Relaxed structures from a DFT study of GaAs (F-43m) with C on 3.7% of the As sites (8.1×10²⁰ cm⁻³); periodic array of neutral dopants, at the undoped r2SCAN lattice

They can include metastable forms, forms that only their symmetry keeps from distorting, and reference structures, such as a clean host or a free molecule. Many lattices were held, and may come from another functional.

A doped cell (Ga27CAs26), relaxed in r2SCAN on the undoped crystal's lattice:
{"group": "F-43m", "cell": {"a": 17.004}, "sites": [["As", "16e", 0.0834, 0.0834, 0.0834], ["As", "16e", 0.0834, 0.0834, 0.4166], ["As", "24g", 0.0827, 0.25, 0.25], ["As", "48h", 0.0862, 0.0862, 0.7512], ["C", "4d", 0.25, 0.25, 0.75], ["Ga", "4b", 0, 0, 0.5], ["Ga", "16e", 0.1669, 0.1669, 0.1669], ["Ga", "16e", 0.1798, 0.1798, 0.8202], ["Ga", "24f", 0, 0, 0.1673], ["Ga", "48h", 0.0013, 0.1663, 0.6663]]}
